Crystal record: NiCuAl2 (P2/m)

The starting structure is that of Cu (Fm-3m), with 1/2 of the Cu replaced by Al and 1/4 of the Cu replaced by Ni in one ordered arrangement.

How was it computed?
VASP relaxed the cell in PBEsol, with PBE PAW potentials (Al, Ni, Cu), a 500 eV cutoff, Gaussian smearing of 0.1 eV. A copy was also relaxed with the machine-learned potential PET-OMat-S.

Computing times, on virtual CPUs of a shared server
Method | k-points | One run
PBEsol (VASP) | 9×13×8 | 1.9 min on 1 CPU
r2SCAN (VASP) | 9×13×8 | 4.3 min on 2 CPUs
PET-OMat-S | n/a | under 1 s on 1 CPU
One run is the wall time to compute the 4-atom cell from scratch, at fixed geometry with those k-points, plus any analysis of its bands, orbitals and charges, which differs between methods.

The density of states is a broadened average over interpolated bands, and can be 20% or more from the value at the Fermi level itself. The properties listed below are for a state with no moment on Ni. The Fermi velocity is from interpolated bands, which at times puts it 10 to 20% too low. The k-mesh alone can make changes of about 3% in the density of states, so its trend here is hardly resolved.

What does the calculation predict?
Property | PBEsol | PET-OMat-S
Formation energy (eV/atom) | −0.271 | −0.270
Volume per atom (Å³) | 12.66 | 12.98
Bulk modulus (GPa) | n/a | 131
Density of states at E_F (states/eV per atom) | 0.36 | n/a
Mean Fermi velocity (10⁵ m/s) | 6.8 | n/a

It has no band gap in PBEsol. The force field EAM disagrees on the bulk modulus, giving 85 GPa.

What is known of its stability?
At 0 K, PET-OMat-S finds no imaginary vibration in a supercell of 64 atoms.

Where are the atoms?
data_NiCuAl2
_symmetry_space_group_name_H-M 'P2/m'
_symmetry_Int_Tables_number 10
_cell_length_a 4.289
_cell_length_b 2.71
_cell_length_c 4.69
_cell_angle_alpha 90
_cell_angle_beta 111.71
_cell_angle_gamma 90
loop_
_atom_site_label
_atom_site_fract_x
_atom_site_fract_y
_atom_site_fract_z
Al1 0 0 0
Al2 0 0.5 0.5
Ni1 0.5 0.5 0
Cu1 0.5 0 0.5